Computed properties of TaNbSe2Te2 (P3m1)

TaNbSe2Te2 was built from WMoSe2Te2 (P3m1; itself made from WSe2 by substitution) by replacing Mo by Nb, then replacing W by Ta.

Method
Structure relaxed by PBE+D3(BJ) in the program VASP.

Computing times, on virtual CPUs of a shared server
Method | k-points | One run
PBE+D3(BJ) (VASP) | 14×14×3 | 2.3 min on 1 CPU
One run is the wall time to compute the 6-atom cell from scratch, at fixed geometry with those k-points, plus any analysis of its bands, orbitals and charges, which differs between methods.

The density of states is a broadened average over interpolated bands, and can be 20% or more from the value at the Fermi level itself.

Structure
Trigonal, P3m1 (No. 156), with a = 3.531 Å, c = 13.069 Å
Se 1a (0, 0, 0.8908), 1b (1/3, 2/3, 0.1097)
Nb 1a (0, 0, 0.2311)
Te 1b (1/3, 2/3, 0.3782), 1a (0, 0, 0.6218)
Ta 1b (1/3, 2/3, 0.7685)

Properties
Method | Formation energy (eV/atom) | Volume per atom (Å³) | Density of states at E_F (states/eV per atom)
PBE+D3(BJ) | −0.587 | 23.52 | 0.93

It has no band gap in PBE+D3(BJ), and the states at the Fermi level are mainly Nb d and Ta d. Local-orbital rev-vdW-DF2 in the program CP2K disagrees on the volume per atom, giving 25.29 Å³.